Crystal record: GaAl3AsBi3 (P3m1)

GaAl3AsBi3 was built from GaAl3AsSb3 (P3m1; itself made from AlSb by substitution) by replacing Sb by Bi.

The geometry is from r2SCAN (our DFT code, 500 eV cutoff) under symmetry constraints. Values from the hybrid HSE06 (our DFT code), PBEsol (our DFT code) and the hybrid HISS+SOC (our DFT code) follow a separate relaxation.

Computing times, on virtual CPUs of a shared AMD EPYC server
Method | k-points | One run
r2SCAN (our DFT code) | 11×11×3 | 1.8 min on 1 CPU
r2SCAN (VASP) | 11×11×3 | not given
PBEsol (our DFT code) | 11×11×3 | 67 s on 1 CPU
r2SCAN+SOC (our DFT code) | 11×11×3 | 72 s on 2 CPUs
SCAN+rVV10 (VASP) | 11×11×3 | not given
HSE06 (our DFT code) | 10×10×3 | 80 s on 8 CPUs
HISS+SOC (our DFT code) | 10×10×3 | 4.3 min on 16 CPUs
One run is the wall time to compute the 8-atom cell from scratch, at fixed geometry with those k-points, plus any analysis of its bands, orbitals and charges, which differs between methods.

HSE06 tends to make a metal's bands too wide and its moments too large, so a GGA is often nearer to measurement. HISS is a doubly range-separated hybrid on PBE, with exact exchange only at middle range. The density of states is a broadened average over interpolated bands, and can be 20% or more from the value at the Fermi level itself.

{"space_group": "P3m1 (No. 156)", "abc_angstrom": [4.372, 4.372, 14.424], "angles": [90, 90, 120], "sites": [["Al", "1b", 0.3333, 0.6667, 0.2554], ["Al", "1a", 0, 0, 0.9955], ["Al", "1a", 0, 0, 0.5154], ["Ga", "1b", 0.3333, 0.6667, 0.7367], ["As", "1a", 0, 0, 0.6873], ["Bi", "1b", 0.3333, 0.6667, 0.4457], ["Bi", "1a", 0, 0, 0.1865], ["Bi", "1b", 0.3333, 0.6667, 0.9276]]}

At 0 K, r2SCAN finds no imaginary vibration at the zone centre.

Property | r2SCAN | HSE06 | PBEsol | HISS+SOC
Formation energy (eV/atom) | −0.063 | −0.087 | 0.050 | n/a
Volume per atom (Å³) | 29.84 | 29.72 | 29.60 | 29.21
Bulk modulus (GPa) | n/a | 49 | 47 | n/a
Density of states at E_F (states/eV per atom) | 0.05 | 0.04 | 0.08 | n/a
Shear modulus (GPa) | n/a | 27 | 23 | n/a
Debye temperature from elasticity (K) | n/a | 230 | 210 | n/a
Highest phonon at Γ (cm⁻¹) | 341 | 348 | 335 | n/a

It has no band gap in r2SCAN. It has none in HSE06 either.